Relaxed structures: La3LuO6

A uniaxial stress strained La3LuO6 along [0001]. Positive strain is tensile. Indices refer to the conventional cell of the ordered crystal (P3m1). The atoms and the rest of the lattice relaxed, so that the only stress is the imposed one.

La3LuO6 (P3m1), relaxed in r2SCAN (our DFT code):
{"group": "P3m1", "cell": {"a": 3.854, "c": 12.053}, "sites": [["La", "1b", "1/3", "2/3", 0.1282], ["La", "1c", "2/3", "1/3", 0.3932], ["La", "1c", "2/3", "1/3", 0.8709], ["Lu", "1b", "1/3", "2/3", 0.6288], ["O", "1a", 0, 0, 0.5099], ["O", "1a", 0, 0, 0.9901], ["O", "1b", "1/3", "2/3", 0.3294], ["O", "1b", "1/3", "2/3", 0.8072], ["O", "1c", "2/3", "1/3", 0.1794], ["O", "1c", "2/3", "1/3", 0.6629]]}

La3LuO6 (P3m1), relaxed in LDA (VASP):
{"group": "P3m1", "cell": {"a": 3.808, "c": 11.722}, "sites": [["La", "1b", "1/3", "2/3", 0.1272], ["La", "1c", "2/3", "1/3", 0.3936], ["La", "1c", "2/3", "1/3", 0.8718], ["Lu", "1b", "1/3", "2/3", 0.627], ["O", "1a", 0, 0, 0.5096], ["O", "1a", 0, 0, 0.9908], ["O", "1b", "1/3", "2/3", 0.3295], ["O", "1b", "1/3", "2/3", 0.8083], ["O", "1c", "2/3", "1/3", 0.1802], ["O", "1c", "2/3", "1/3", 0.6621]]}

La3LuO6 (P3m1), relaxed in r2SCAN+D3(BJ) (our DFT code):
{"group": "P3m1", "cell": {"a": 3.846, "c": 11.976}, "sites": [["La", "1b", "1/3", "2/3", 0.1277], ["La", "1c", "2/3", "1/3", 0.3935], ["La", "1c", "2/3", "1/3", 0.8711], ["Lu", "1b", "1/3", "2/3", 0.6282], ["O", "1a", 0, 0, 0.5102], ["O", "1a", 0, 0, 0.9904], ["O", "1b", "1/3", "2/3", 0.3296], ["O", "1b", "1/3", "2/3", 0.8074], ["O", "1c", "2/3", "1/3", 0.1794], ["O", "1c", "2/3", "1/3", 0.6626]]}

La3LuO6 (P3m1), +1.2% uniaxial strain along [0001], relaxed in r2SCAN (our DFT code):
{"group": "P3m1", "cell": {"a": 3.842, "c": 12.198}, "sites": [["La", "1b", "1/3", "2/3", 0.1285], ["La", "1c", "2/3", "1/3", 0.393], ["La", "1c", "2/3", "1/3", 0.8707], ["Lu", "1b", "1/3", "2/3", 0.6295], ["O", "1a", 0, 0, 0.5097], ["O", "1a", 0, 0, 0.9899], ["O", "1b", "1/3", "2/3", 0.3288], ["O", "1b", "1/3", "2/3", 0.8067], ["O", "1c", "2/3", "1/3", 0.1796], ["O", "1c", "2/3", "1/3", 0.6637]]}

La3LuO6 (P3m1), +1.2% uniaxial strain along [0001], relaxed in PBEsol (our DFT code):
{"group": "P3m1", "cell": {"a": 3.819, "c": 12.036}, "sites": [["La", "1b", "1/3", "2/3", 0.1283], ["La", "1c", "2/3", "1/3", 0.3927], ["La", "1c", "2/3", "1/3", 0.8714], ["Lu", "1b", "1/3", "2/3", 0.6289], ["O", "1a", 0, 0, 0.5087], ["O", "1a", 0, 0, 0.9902], ["O", "1b", "1/3", "2/3", 0.3284], ["O", "1b", "1/3", "2/3", 0.8075], ["O", "1c", "2/3", "1/3", 0.1801], ["O", "1c", "2/3", "1/3", 0.6636]]}

La3LuO6 (P3m1), +2.4% uniaxial strain along [0001], relaxed in r2SCAN (our DFT code):
{"group": "P3m1", "cell": {"a": 3.831, "c": 12.342}, "sites": [["La", "1b", "1/3", "2/3", 0.1287], ["La", "1c", "2/3", "1/3", 0.3928], ["La", "1c", "2/3", "1/3", 0.8706], ["Lu", "1b", "1/3", "2/3", 0.6301], ["O", "1a", 0, 0, 0.5095], ["O", "1a", 0, 0, 0.9897], ["O", "1b", "1/3", "2/3", 0.3282], ["O", "1b", "1/3", "2/3", 0.8062], ["O", "1c", "2/3", "1/3", 0.1797], ["O", "1c", "2/3", "1/3", 0.6644]]}

La3LuO6 (P3m1), +2.4% uniaxial strain along [0001], relaxed in PBEsol (our DFT code):
{"group": "P3m1", "cell": {"a": 3.808, "c": 12.179}, "sites": [["La", "1b", "1/3", "2/3", 0.1286], ["La", "1c", "2/3", "1/3", 0.3924], ["La", "1c", "2/3", "1/3", 0.8712], ["Lu", "1b", "1/3", "2/3", 0.6296], ["O", "1a", 0, 0, 0.5085], ["O", "1a", 0, 0, 0.99], ["O", "1b", "1/3", "2/3", 0.3278], ["O", "1b", "1/3", "2/3", 0.807], ["O", "1c", "2/3", "1/3", 0.1804], ["O", "1c", "2/3", "1/3", 0.6644]]}

La3LuO6 (P3m1), +3.6% uniaxial strain along [0001], relaxed in r2SCAN (our DFT code):
{"group": "P3m1", "cell": {"a": 3.821, "c": 12.487}, "sites": [["La", "1b", "1/3", "2/3", 0.1289], ["La", "1c", "2/3", "1/3", 0.3927], ["La", "1c", "2/3", "1/3", 0.8706], ["Lu", "1b", "1/3", "2/3", 0.6308], ["O", "1a", 0, 0, 0.5093], ["O", "1a", 0, 0, 0.9895], ["O", "1b", "1/3", "2/3", 0.3278], ["O", "1b", "1/3", "2/3", 0.8059], ["O", "1c", "2/3", "1/3", 0.1797], ["O", "1c", "2/3", "1/3", 0.665]]}

La3LuO6 (P3m1), +3.6% uniaxial strain along [0001], relaxed in PBEsol (our DFT code):
{"group": "P3m1", "cell": {"a": 3.797, "c": 12.322}, "sites": [["La", "1b", "1/3", "2/3", 0.1289], ["La", "1c", "2/3", "1/3", 0.3923], ["La", "1c", "2/3", "1/3", 0.8712], ["Lu", "1b", "1/3", "2/3", 0.6302], ["O", "1a", 0, 0, 0.5083], ["O", "1a", 0, 0, 0.9898], ["O", "1b", "1/3", "2/3", 0.3273], ["O", "1b", "1/3", "2/3", 0.8066], ["O", "1c", "2/3", "1/3", 0.1805], ["O", "1c", "2/3", "1/3", 0.665]]}

La3LuO6 (P3m1), +3.6% uniaxial strain along [0001], relaxed in LDA (VASP):
{"group": "P3m1", "cell": {"a": 3.775, "c": 12.144}, "sites": [["La", "1b", "1/3", "2/3", 0.1283], ["La", "1c", "2/3", "1/3", 0.3924], ["La", "1c", "2/3", "1/3", 0.8711], ["Lu", "1b", "1/3", "2/3", 0.6289], ["O", "1a", 0, 0, 0.509], ["O", "1a", 0, 0, 0.9905], ["O", "1b", "1/3", "2/3", 0.3274], ["O", "1b", "1/3", "2/3", 0.8066], ["O", "1c", "2/3", "1/3", 0.1814], ["O", "1c", "2/3", "1/3", 0.6645]]}

La3LuO6 (P3m1), +3.6% uniaxial strain along [0001], relaxed in r2SCAN+D3(BJ) (our DFT code):
{"group": "P3m1", "cell": {"a": 3.813, "c": 12.408}, "sites": [["La", "1b", "1/3", "2/3", 0.1285], ["La", "1c", "2/3", "1/3", 0.3927], ["La", "1c", "2/3", "1/3", 0.8706], ["Lu", "1b", "1/3", "2/3", 0.6301], ["O", "1a", 0, 0, 0.5097], ["O", "1a", 0, 0, 0.9898], ["O", "1b", "1/3", "2/3", 0.3279], ["O", "1b", "1/3", "2/3", 0.8059], ["O", "1c", "2/3", "1/3", 0.18], ["O", "1c", "2/3", "1/3", 0.6647]]}

La3LuO6 (P3m1), +3.6% uniaxial strain along [0001], other dimensions held, relaxed in r2SCAN (our DFT code):
{"group": "P3m1", "cell": {"a": 3.854, "c": 12.487}, "sites": [["La", "1b", "1/3", "2/3", 0.1297], ["La", "1c", "2/3", "1/3", 0.3928], ["La", "1c", "2/3", "1/3", 0.8705], ["Lu", "1b", "1/3", "2/3", 0.6315], ["O", "1a", 0, 0, 0.5087], ["O", "1a", 0, 0, 0.9888], ["O", "1b", "1/3", "2/3", 0.3282], ["O", "1b", "1/3", "2/3", 0.8061], ["O", "1c", "2/3", "1/3", 0.179], ["O", "1c", "2/3", "1/3", 0.6648]]}

La3LuO6 (P3m1), +3.6% uniaxial strain along [0001], other dimensions held, relaxed in PBEsol (our DFT code):
{"group": "P3m1", "cell": {"a": 3.83, "c": 12.322}, "sites": [["La", "1b", "1/3", "2/3", 0.1297], ["La", "1c", "2/3", "1/3", 0.3923], ["La", "1c", "2/3", "1/3", 0.8711], ["Lu", "1b", "1/3", "2/3", 0.6309], ["O", "1a", 0, 0, 0.5077], ["O", "1a", 0, 0, 0.9892], ["O", "1b", "1/3", "2/3", 0.3277], ["O", "1b", "1/3", "2/3", 0.8068], ["O", "1c", "2/3", "1/3", 0.1798], ["O", "1c", "2/3", "1/3", 0.6648]]}
